Computed properties of Ba3Ni2O6 (I4/mmm)

The starting structure is a calculated one from the Open Quantum Materials Database.

r2SCAN: meta-GGA DFT (our DFT code), gave the structure
HSE06: hybrid DFT (our DFT code), at the r2SCAN geometry
PBEsol: plane-wave DFT (our DFT code), relaxed for itself

Computing times, on virtual CPUs of a shared AMD EPYC server
Method | k-points | One run
r2SCAN (our DFT code) | 8×8×8 | 95 s on 2 CPUs
r2SCAN (VASP) | 8×8×8 | not given
PBEsol (our DFT code) | 8×8×8 | 1.8 min on 1 CPU
r2SCAN (our DFT code, second run) | 8×8×8 | 1.9 min on 1 CPU
HSE06 (our DFT code) | 8×8×8 | 2 min on 16 CPUs
PBEsol+DMFT (w2dynamics) | 10×10×10 | not given
One run is the wall time to compute the 11-atom cell from scratch, at fixed geometry with those k-points, plus any analysis of its bands, orbitals and charges, which differs between methods. DMFT's k-points and times are for primitive cells, which can have fewer atoms, and one run covers its bands and all the iterations of its loop.

r2SCAN tends to overstate a metal's moments. HSE06 tends to make a metal's bands too wide and its moments too large, so a GGA is often nearer to measurement. The density of states is a broadened average over interpolated bands, and can be 20% or more from the value at the Fermi level itself. Bulk Ba3Ni2O6 was computed with parallel spins. At its relaxed geometry under PBEsol, the lower of two antiparallel starts ends within 15 meV per magnetic atom, so the true order is left open. That test may not hold for r2SCAN, which finds much larger moments.

{"space_group": "I4/mmm (No. 139)", "abc_angstrom": [3.9, 3.9, 21.589], "angles": [90, 90, 90], "sites": [["O", "4e", 0, 0, 0.3081], ["O", "8g", 0, 0.5, 0.0881], ["Ni", "4e", 0, 0, 0.3965], ["Ba", "2a", 0, 0, 0], ["Ba", "4e", 0, 0, 0.1813]]}

At 0 K, PBEsol finds no imaginary vibration at the zone centre, though the machine-learned potential MACE-MPA-0 finds it unstable, with imaginary vibration in a supercell of 44 atoms (down to 141i cm⁻¹).

Property | r2SCAN | HSE06 | PBEsol
Formation energy (eV/atom) | −2.048 | n/a | −1.870
Spin moment per atom (μB) | 0.18 | 0.18 | 0.16
Volume per atom (Å³) | 14.93 | n/a | 14.42
Bulk modulus (GPa) | n/a | n/a | 110
Density of states within 0.4 eV of E_F (states/eV per atom) | 0.53 | 0.22 | 0.63
Shear modulus (GPa) | n/a | n/a | 50

It has no band gap in r2SCAN, and the states at the Fermi level are mainly O p and Ni d. It has none in HSE06 either. Dynamical mean-field theory (PBEsol+DMFT in w2dynamics; U = 8.9 eV and J = 0.93 eV on Ni d; a static U of 8 eV on O p) describes the paramagnet at 600 K. Such results depend on U and J, and some true Mott insulators stay metals. The paramagnet is a metal whose quasiparticles are damped, so its mass enhancement is rough. It has a mass enhancement of 2.7 and unscreened d moments of up to 0.9 μB.